Orthorhombic ScBSb2 from first principles

ScBSb2 was modelled from AlBN2 (Pmma; itself made from BN by substitution) by replacing N by Sb, then replacing Al by Sc.

The geometry is from rev-vdW-DF2 (VASP, 520 eV cutoff) under symmetry constraints. Single-point runs followed with r2SCAN+rVV10 (VASP).

Computing times, on virtual CPUs of a shared server
Method | k-points | One run
rev-vdW-DF2 (VASP) | 6×10×5 | 2 min on 4 CPUs
r2SCAN+rVV10 (VASP) | 6×10×5 | 7.7 min on 2 CPUs
HSE06 (VASP) | 3×5×3 | 9.9 min on 6 CPUs
One run is the wall time to compute the 8-atom cell from scratch, at fixed geometry with those k-points, plus any analysis of its bands, orbitals and charges, which differs between methods.

The cell's proportions changed by 57% as it relaxed. A machine-learned potential finds that this structure, once disturbed, distorts and gains at least 388 meV per atom. The density of states is a broadened average over interpolated bands, and can be 20% or more from the value at the Fermi level itself.

The crystal is orthorhombic (Pmma). Its primitive cell in POSCAR format:
ScBSb2
1.0
5.4209 0 0
0 3.6697 0
0 0 8.7664
B Sb Sc
2 4 2
Direct
0.75 0 0.0739
0.25 0 0.9261
0.25 0.5 0.0743
0.75 0 0.3308
0.25 0 0.6692
0.75 0.5 0.9257
0.75 0.5 0.5933
0.25 0.5 0.4067

At 0 K, local-orbital LDA in the program CP2K finds it unstable, with imaginary vibration at the zone centre (down to 156i cm⁻¹). In rev-vdW-DF2 it is unstable against its elements.

Property | rev-vdW-DF2 | r2SCAN+rVV10
Formation energy (eV/atom) | 0.244 | n/a
Volume per atom (Å³) | 21.80 | n/a
Density of states at E_F (states/eV per atom) | 0.81 | 0.74

It has no band gap in rev-vdW-DF2, and the states at the Fermi level are mainly Sc d.